Relaxed structures: Hf8CN5

One point defect at a time was put into Hf8CN5: Hf vacancy (site 6 of 8); O interstitial. The perfect cell has 28 atoms. Its lattice was held, and the atoms relaxed.

Hf8CN5 (Cm), relaxed in r2SCAN:
{"group": "Cm", "cell": {"a": 10.202, "b": 4.53, "c": 9.057, "beta": 116.33}, "sites": [["C", "2a", 0.2494, 0, 0.8752], ["Hf", "2a", 0.0024, 0, 0.2527], ["Hf", "2a", 0.2389, 0.5, 0.8695], ["Hf", "2a", 0.2398, 0.5, 0.3696], ["Hf", "2a", 0.2599, 0, 0.6318], ["Hf", "2a", 0.2616, 0, 0.129], ["Hf", "2a", 0.4985, 0.5, 0.7481], ["Hf", "2a", 0.4995, 0, 0.4996], ["Hf", "2a", 0.4997, 0, 0.9999], ["N", "2a", 0.0005, 0.5, 0.2505], ["N", "2a", 0.2488, 0.5, 0.6221], ["N", "2a", 0.2502, 0, 0.3748], ["N", "2a", 0.2516, 0.5, 0.1279], ["N", "2a", 0.4994, 0, 0.7492]]}

Hf8CN5 (Cm), relaxed in PBEsol:
{"group": "Cm", "cell": {"a": 10.142, "b": 4.502, "c": 9.01, "beta": 116.35}, "sites": [["C", "2a", 0.2506, 0.5, 0.1249], ["Hf", "2a", 0.0005, 0.5, 0.5004], ["Hf", "2a", 0.0016, 0, 0.2517], ["Hf", "2a", 0.2376, 0.5, 0.8701], ["Hf", "2a", 0.2392, 0.5, 0.3682], ["Hf", "2a", 0.2613, 0, 0.6309], ["Hf", "2a", 0.2618, 0, 0.1308], ["Hf", "2a", 0.498, 0.5, 0.7479], ["Hf", "2a", 0.4999, 0, 0.9999], ["N", "2a", 0.0005, 0.5, 0.2506], ["N", "2a", 0.2485, 0, 0.8725], ["N", "2a", 0.2498, 0.5, 0.6251], ["N", "2a", 0.2513, 0, 0.3775], ["N", "2a", 0.4996, 0, 0.7496]]}

A neutral Hf vacancy (site 6 of 8) in Hf8CN5 (Cm), 28-atom cell, relaxed in r2SCAN:
27
Lattice="-5.101 2.2648 -0.0032 5.101 6.7945 0.0032 -1.0788 -2.2648 -8.1178" pbc="T T T"
Hf -1.102 4.466 -8.084
Hf -4.044 0.018 -7.056
Hf 1.048 2.251 -7.073
N 0.936 4.55 -7.068
N -4.158 2.245 -7.016
N -2.1 -0.002 -6.096
Hf -2.118 2.238 -6.069
N -2.112 4.527 -6.051
Hf 2.946 4.547 -6.11
Hf -0.23 -0.029 -5.106
Hf -0.17 4.554 -5.133
N -0.203 6.818 -5.119
N -0.079 2.244 -5.05
Hf 2.005 2.263 -4.06
N -0.999 4.548 -3.095
N -0.884 -0.019 -3.033
Hf -0.927 2.241 -2.973
Hf -0.865 6.818 -2.985
N 1.034 2.27 -2.069
Hf 1.045 4.563 -2.061
Hf -4.027 2.242 -2.012
N 1.026 6.796 -2.011
Hf -2.108 4.537 -1.065
C 3.078 4.546 -1.065
Hf 2.988 6.783 -1.081
C -2.019 2.246 -1.015
Hf 0.03 2.331 -0.031

A neutral Hf vacancy (site 6 of 8) in Hf8CN5 (Cm), 28-atom cell, relaxed in PBEsol:
27
Lattice="-5.0712 2.251 -0.0014 5.0712 6.7532 0.0015 -1.0697 -2.2511 -8.0738" pbc="T T T"
Hf -1.088 4.463 -8.039
Hf -4.014 0.014 -7.004
N -4.121 2.236 -6.996
Hf 1.051 2.24 -7.025
N 0.937 4.517 -7.039
N -2.082 0 -6.065
Hf 2.937 4.525 -6.073
Hf -2.094 2.221 -6.032
N -2.096 4.5 -6.03
Hf -0.214 -0.034 -5.08
Hf -0.167 4.538 -5.101
N -0.175 6.772 -5.081
N -0.066 2.236 -5.031
Hf 1.996 2.251 -4.039
N -1.005 4.515 -3.066
N -0.901 -0.016 -3.019
Hf -0.919 2.217 -2.965
Hf -0.868 6.782 -2.974
Hf 1.027 4.536 -2.052
Hf -4.011 2.225 -2.006
N 1.025 2.255 -2.046
N 1.017 6.754 -1.999
Hf -2.105 4.508 -1.063
Hf 2.962 6.744 -1.082
C -2.01 2.235 -1.007
C 3.053 4.515 -1.049
Hf 0.031 2.291 -0.029

A neutral O interstitial in Hf8CN5 (Cm), 28-atom cell, relaxed in r2SCAN:
29
Lattice="-5.101 2.2648 -0.0032 5.101 6.7945 0.0032 -1.0788 -2.2648 -8.1178" pbc="T T T"
O -1.071 6.795 -8.093
Hf -4.012 0.015 -7.069
N -4.143 2.233 -7.092
Hf 1.054 2.252 -7.064
N 0.982 4.56 -7.106
N -2.07 -0.013 -6.102
Hf -2.061 2.27 -6.089
N -2.062 4.544 -6.099
Hf 2.996 4.525 -6.002
Hf -0.109 0.013 -5.093
N -0.035 2.265 -5.071
Hf -0.101 4.515 -5.1
N -0.043 6.795 -5.115
Hf -3.096 0.008 -4.067
Hf 2.006 2.257 -4.063
N -1.043 4.524 -3.072
N -1.045 0.005 -3.026
Hf -0.977 2.275 -3.008
Hf -0.98 6.785 -3.005
Hf -4.077 2.267 -2.064
N 0.989 2.248 -2.021
Hf 0.997 4.528 -2.042
N 0.996 6.81 -2.019
Hf -2.128 4.541 -1.071
Hf 2.956 6.782 -1.07
C -2.056 2.248 -1.003
C 3.057 4.549 -1.007
Hf -0.005 2.297 -0.009
Hf -0.021 6.763 -0.005

A neutral O interstitial in Hf8CN5 (Cm), 28-atom cell, relaxed in PBEsol:
29
Lattice="-5.0712 2.251 -0.0014 5.0712 6.7532 0.0015 -1.0697 -2.2511 -8.0738" pbc="T T T"
O -1.063 6.753 -8.058
N -4.107 2.23 -7.052
N 0.978 4.523 -7.064
Hf -3.989 0.013 -7.025
Hf 1.059 2.24 -7.019
N -2.056 -0.006 -6.061
Hf -2.054 2.255 -6.051
N -2.058 4.508 -6.059
Hf 3.001 4.499 -6.016
Hf -0.115 0.013 -5.07
Hf -0.113 4.489 -5.081
N -0.032 6.753 -5.074
N -0.032 2.252 -5.046
Hf -3.076 0.003 -4.044
Hf 1.996 2.248 -4.04
N -1.045 0.002 -3.021
Hf -0.959 2.26 -2.988
N -1.04 4.499 -3.047
Hf -0.963 6.744 -2.988
N 0.99 2.243 -2.016
Hf -4.068 2.252 -2.025
Hf 0.992 4.5 -2.027
N 0.99 6.761 -2.015
Hf -2.124 4.511 -1.065
Hf 2.938 6.743 -1.065
C -2.042 2.239 -1.001
C 3.037 4.515 -1.004
Hf -0.004 2.261 -0.005
Hf -0.013 6.743 -0.003
